Relaxed structures: CoNiIn2

The amount of Al in CoNiIn2 was varied, by putting it in place of one Ni atom in cells of 32 and 16 atoms. In each cell the atoms and the lattice relaxed.

CoNiIn2 (P4/mmm), spin-polarized, relaxed in LDA (VASP):
{"group": "P4/mmm", "cell": {"a": 3.041, "c": 6.184}, "sites": [["Co", "1c", 0.5, 0.5, 0], ["In", "2g", 0, 0, 0.2484], ["Ni", "1d", 0.5, 0.5, 0.5]]}

Al substituting for Ni in CoNiIn2 (P4/mmm), 12.5% Al, spin-polarized, relaxed in LDA (VASP):
{"group": "I4/mmm", "cell": {"a": 8.684, "c": 12.354}, "sites": [["Al", "2a", 0, 0, 0], ["Co", "4d", 0, 0.5, 0.25], ["Co", "4e", 0, 0, 0.2377], ["Co", "8f", 0.25, 0.25, 0.25], ["In", "16n", 0, 0.2461, 0.3746], ["In", "16n", 0, 0.2602, 0.1293], ["Ni", "2b", 0, 0, 0.5], ["Ni", "4c", 0, 0.5, 0], ["Ni", "8h", 0.245, 0.245, 0]]}

Al substituting for Ni in CoNiIn2 (P4/mmm), 25% Al, spin-polarized, relaxed in LDA (VASP):
{"group": "I4/mmm", "cell": {"a": 6.318, "c": 11.943}, "sites": [["Al", "2a", 0, 0, 0], ["Co", "4d", 0, 0.5, 0.25], ["Co", "4e", 0, 0, 0.21], ["In", "16m", 0.2334, 0.2334, 0.3702], ["Ni", "2b", 0, 0, 0.5], ["Ni", "4c", 0, 0.5, 0]]}
